Relaxed structures: YSc6N7

Biaxial strain was applied to YSc6N7 in the (0001) plane. Positive strain is tensile. Indices refer to the conventional cell of the ordered crystal (R-3m). On the cubic axes of the simpler crystal in which Sc and Y aren't told apart, (0001) is of the type {111}. The atoms and the rest of the lattice relaxed, so that the only stress is the imposed one.

YSc6N7 (R-3m), -0.5% biaxial strain in the (0001) plane, relaxed in PBEsol (VASP):
{"group": "R-3m", "cell": {"a": 3.187, "c": 55.048}, "sites": [["N", "3b", 0, 0, 0.5], ["N", "6c", 0, 0, 0.0732], ["N", "6c", 0, 0, 0.2134], ["N", "6c", 0, 0, 0.3598], ["Sc", "6c", 0, 0, 0.1433], ["Sc", "6c", 0, 0, 0.2835], ["Sc", "6c", 0, 0, 0.4299], ["Y", "3a", 0, 0, 0]]}

YSc6N7 (R-3m), -1% biaxial strain in the (0001) plane, relaxed in PBEsol (VASP):
{"group": "R-3m", "cell": {"a": 3.171, "c": 55.177}, "sites": [["N", "3b", 0, 0, 0.5], ["N", "6c", 0, 0, 0.0732], ["N", "6c", 0, 0, 0.2134], ["N", "6c", 0, 0, 0.3598], ["Sc", "6c", 0, 0, 0.1433], ["Sc", "6c", 0, 0, 0.2835], ["Sc", "6c", 0, 0, 0.4299], ["Y", "3a", 0, 0, 0]]}

YSc6N7 (R-3m), -1.5% biaxial strain in the (0001) plane, relaxed in PBEsol (VASP):
{"group": "R-3m", "cell": {"a": 3.155, "c": 55.307}, "sites": [["N", "3b", 0, 0, 0.5], ["N", "6c", 0, 0, 0.0732], ["N", "6c", 0, 0, 0.2134], ["N", "6c", 0, 0, 0.3598], ["Sc", "6c", 0, 0, 0.1433], ["Sc", "6c", 0, 0, 0.2835], ["Sc", "6c", 0, 0, 0.4299], ["Y", "3a", 0, 0, 0]]}

YSc6N7 (R-3m), -1.5% biaxial strain in the (0001) plane, other dimensions held, relaxed in PBEsol (VASP):
{"group": "R-3m", "cell": {"a": 3.155, "c": 54.92}, "sites": [["N", "3b", 0, 0, 0.5], ["N", "6c", 0, 0, 0.0732], ["N", "6c", 0, 0, 0.2134], ["N", "6c", 0, 0, 0.3598], ["Sc", "6c", 0, 0, 0.1433], ["Sc", "6c", 0, 0, 0.2835], ["Sc", "6c", 0, 0, 0.4299], ["Y", "3a", 0, 0, 0]]}
